Relaxed structures: Ta6W5Ru

Films of Ta6W5Ru with (001) faces were cut to different thicknesses. Each has the bulk's composition, and bare surfaces. Indices refer to the conventional cell of the ordered crystal (Immm). On the cubic axes of the simpler crystal in which Ru and W aren't told apart, (001) is of the type {110}. The in-plane lattice was held at the bulk's, and all atoms relaxed.

The (001) surface of Ta6W5Ru (Immm), 6.8 Å film, relaxed in r2SCAN:
12
Lattice="4.5494 0 0 0 6.4287 0 0 0 17.5113" pbc="T T F"
W 2.275 0 6.542
Ta 0 1.603 6.534
W 2.275 3.214 6.534
Ta 0 4.826 6.534
Ru 0 0 8.756
Ta 2.275 1.599 8.756
W 0 3.214 8.756
Ta 2.275 4.83 8.756
W 2.275 0 10.969
Ta 0 1.603 10.978
W 2.275 3.214 10.977
Ta 0 4.826 10.978

The (001) surface of Ta6W5Ru (Immm), 6.8 Å film, relaxed in PBEsol:
12
Lattice="4.5248 0 0 0 6.3924 0 0 0 17.5113" pbc="T T F"
Ta 0 1.592 6.545
Ta 0 4.8 6.545
W 2.262 0 6.56
W 2.262 3.196 6.55
Ru 0 0 8.756
Ta 2.262 1.589 8.756
W 0 3.196 8.756
Ta 2.262 4.804 8.756
W 2.262 0 10.951
Ta 0 1.592 10.967
W 2.262 3.196 10.961
Ta 0 4.8 10.967

The (001) surface of Ta6W5Ru (Immm), 13.6 Å film, relaxed in r2SCAN:
24
Lattice="4.5494 0 0 0 6.4287 0 0 0 24.2876" pbc="T T F"
W 2.275 0 6.505
Ta 0 1.599 6.536
W 2.275 3.214 6.518
Ta 0 4.83 6.536
Ru 0 0 8.719
Ta 2.275 1.601 8.732
W 0 3.214 8.735
Ta 2.275 4.828 8.732
W 2.275 0 11.002
Ta 0 1.61 11.012
W 2.275 3.214 11
Ta 0 4.819 11.012
W 0 0 13.287
Ta 2.275 1.604 13.275
W 0 3.214 13.286
Ta 2.275 4.824 13.275
W 2.275 0 15.553
Ta 0 1.614 15.556
Ru 2.275 3.214 15.568
Ta 0 4.815 15.556
W 0 0 17.769
Ta 2.275 1.615 17.751
W 0 3.214 17.782
Ta 2.275 4.813 17.751

The (001) surface of Ta6W5Ru (Immm), 13.6 Å film, relaxed in PBEsol:
24
Lattice="4.5248 0 0 0 6.3924 0 0 0 24.2876" pbc="T T F"
W 2.262 0 6.548
Ta 0 1.59 6.566
W 2.262 3.196 6.558
Ta 0 4.803 6.566
Ru 0 0 8.741
Ta 2.262 1.592 8.752
W 0 3.196 8.754
Ta 2.262 4.801 8.752
W 2.262 0 11.008
Ta 0 1.601 11.018
W 2.262 3.196 11.009
Ta 0 4.792 11.018
W 0 0 13.279
Ta 2.262 1.596 13.269
W 0 3.196 13.279
Ta 2.262 4.797 13.269
W 2.262 0 15.533
Ta 0 1.605 15.536
Ru 2.262 3.196 15.547
Ta 0 4.788 15.536
W 0 0 17.729
Ta 2.262 1.607 17.722
W 0 3.196 17.74
Ta 2.262 4.786 17.722

The (001) surface of Ta6W5Ru (Immm), 20.3 Å film, relaxed in r2SCAN:
36
Lattice="4.5494 0 0 0 6.4287 0 0 0 31.0638" pbc="T T F"
W 2.275 0 6.491
Ta 0 1.599 6.524
W 2.275 3.214 6.5
Ta 0 4.83 6.524
Ru 0 0 8.705
Ta 2.275 1.6 8.715
W 0 3.214 8.72
Ta 2.275 4.829 8.715
W 2.275 0 10.981
Ta 0 1.608 10.993
W 2.275 3.214 10.981
Ta 0 4.821 10.993
W 0 0 13.267
Ta 2.275 1.609 13.268
W 0 3.214 13.257
Ta 2.275 4.82 13.268
W 2.275 0 15.532
Ta 0 1.612 15.532
Ru 2.275 3.214 15.532
Ta 0 4.817 15.532
W 0 0 17.797
Ta 2.275 1.609 17.796
W 0 3.214 17.807
Ta 2.275 4.82 17.796
W 2.275 0 20.082
Ta 0 1.608 20.071
W 2.275 3.214 20.083
Ta 0 4.821 20.071
Ta 2.275 1.6 22.349
W 0 3.214 22.343
Ta 2.275 4.829 22.349
Ru 0 0 22.358
Ta 0 1.599 24.54
Ta 0 4.83 24.54
W 2.275 0 24.573
W 2.275 3.214 24.564

The (001) surface of Ta6W5Ru (Immm), 20.3 Å film, relaxed in PBEsol:
36
Lattice="4.5248 0 0 0 6.3924 0 0 0 31.0638" pbc="T T F"
W 2.262 0 6.549
Ta 0 1.59 6.567
W 2.262 3.196 6.554
Ta 0 4.802 6.567
Ru 0 0 8.744
Ta 2.262 1.591 8.752
W 0 3.196 8.757
Ta 2.262 4.801 8.752
W 2.262 0 11.005
Ta 0 1.598 11.016
W 2.262 3.196 11.006
Ta 0 4.794 11.016
W 0 0 13.277
Ta 2.262 1.6 13.279
W 0 3.196 13.27
Ta 2.262 4.793 13.279
W 2.262 0 15.532
Ta 0 1.601 15.532
Ru 2.262 3.196 15.532
Ta 0 4.791 15.532
W 0 0 17.787
Ta 2.262 1.6 17.785
W 0 3.196 17.794
Ta 2.262 4.793 17.785
Ta 0 1.598 20.047
Ta 0 4.794 20.047
W 2.262 0 20.058
W 2.262 3.196 20.058
Ru 0 0 22.32
Ta 2.262 1.591 22.311
W 0 3.196 22.307
Ta 2.262 4.801 22.311
W 2.262 0 24.514
Ta 0 1.59 24.497
W 2.262 3.196 24.51
Ta 0 4.802 24.497
